Relaxed structures: La2BiO2

In La2BiO2, every La atom was replaced by Ce or Er. Each began in the structure of La2BiO2, and the atoms and the lattice relaxed within its symmetry.

La2BiO2 (I4/mmm), relaxed in WC (GPAW):
{"group": "I4/mmm", "cell": {"a": 4.038, "c": 14.07}, "sites": [["Bi", "2a", 0, 0, 0], ["La", "4e", 0, 0, 0.3362], ["O", "4d", 0, 0.5, 0.25]]}

Ce2BiO2 (I4/mmm), spin-polarized, relaxed in PBEsol (our DFT code):
{"group": "I4/mmm", "cell": {"a": 3.976, "c": 12.795}, "sites": [["Bi", "2a", 0, 0, 0], ["Ce", "4e", 0, 0, 0.3428], ["O", "4d", 0, 0.5, 0.25]]}

Ce2BiO2 (I4/mmm), spin-polarized, relaxed in WC (GPAW):
{"group": "I4/mmm", "cell": {"a": 3.982, "c": 12.818}, "sites": [["Bi", "2a", 0, 0, 0], ["Ce", "4e", 0, 0, 0.3429], ["O", "4d", 0, 0.5, 0.25]]}

Ce2BiO2 (I4/mmm), spin-polarized, relaxed in r2SCAN (VASP):
{"group": "I4/mmm", "cell": {"a": 4.017, "c": 13.195}, "sites": [["Bi", "2a", 0, 0, 0], ["Ce", "4e", 0, 0, 0.341], ["O", "4d", 0, 0.5, 0.25]]}

Ce2BiO2 (I4/mmm), spin-polarized, relaxed in HSE06 (our DFT code) (doubtful):
{"group": "I4/mmm", "cell": {"a": 4.02, "c": 14.116}, "sites": [["Bi", "2a", 0, 0, 0], ["Ce", "4e", 0, 0, 0.3346], ["O", "4d", 0, 0.5, 0.25]]}

Er2BiO2 (I4/mmm), held on the lattice of La2BiO2, spin-polarized, relaxed in PBEsol (our DFT code):
{"group": "I4/mmm", "cell": {"a": 4.032, "c": 14.069}, "sites": [["Bi", "2a", 0, 0, 0], ["Er", "4e", 0, 0, 0.3206], ["O", "4d", 0, 0.5, 0.25]]}

Er2BiO2 (I4/mmm), held on the lattice of La2BiO2, spin-polarized, relaxed in r2SCAN (VASP):
{"group": "I4/mmm", "cell": {"a": 4.074, "c": 14.226}, "sites": [["Bi", "2a", 0, 0, 0], ["Er", "4e", 0, 0, 0.32], ["O", "4d", 0, 0.5, 0.25]]}

Er2BiO2 (I4/mmm), held on the lattice of La2BiO2, spin-polarized, relaxed in HSE06 (our DFT code):
{"group": "I4/mmm", "cell": {"a": 4.065, "c": 14.275}, "sites": [["Bi", "2a", 0, 0, 0], ["Er", "4e", 0, 0, 0.3229], ["O", "4d", 0, 0.5, 0.25]]}
